Nb3MoO6 (R3)

This crystal was built from V3MoO6 (R3) by replacing V by Nb.

We optimised the atoms and lattice with plane-wave PBEsol in VASP, keeping the symmetry. For comparison we relaxed it with the machine-learned potential PET-OMat-S.

Computing times, on virtual CPUs of a shared server
Method | k-points | One run
PBEsol (VASP) | 8×8×8 | 3.2 min on 4 CPUs
PET-OMat-S | n/a | under 1 s on 1 CPU
One run is the wall time to compute the 10-atom cell from scratch, at fixed geometry with those k-points, plus any analysis of its bands, orbitals and charges, which differs between methods.

A machine-learned potential finds that this structure, once disturbed, distorts and gains at least 6 meV per atom. The density of states is a broadened average over interpolated bands, and can be 20% or more from the value at the Fermi level itself.

The crystal is trigonal (R3). Its primitive cell in JSON:
{"lattice_angstrom": [[2.4256, 1.4004, 5.4444], [-2.4256, 1.4004, 5.4444], [0.0, -2.8009, 5.4444]], "species": ["O", "O", "O", "O", "O", "O", "Nb", "Nb", "Nb", "Mo"], "fractional": [[0.4223, 0.078, 0.7491], [0.078, 0.7491, 0.4223], [0.7491, 0.4223, 0.078], [0.9218, 0.2469, 0.5829], [0.2469, 0.5829, 0.9218], [0.5829, 0.9218, 0.2469], [0.3373, 0.3373, 0.3373], [0.1628, 0.1628, 0.1628], [0.6628, 0.6628, 0.6628], [0.8362, 0.8362, 0.8362]]}

At 0 K, PET-OMat-S finds it unstable against strain.

Property | Method and value
Formation energy (eV/atom) | PBEsol gives −2.200
Volume per atom (Å³) | PBEsol gives 11.10, PET-OMat-S gives 11.88
Density of states within 0.4 eV of E_F (states/eV per atom) | PBEsol gives 0.58

It has no band gap in PBEsol, and the states at the Fermi level are mainly Nb d and Mo d.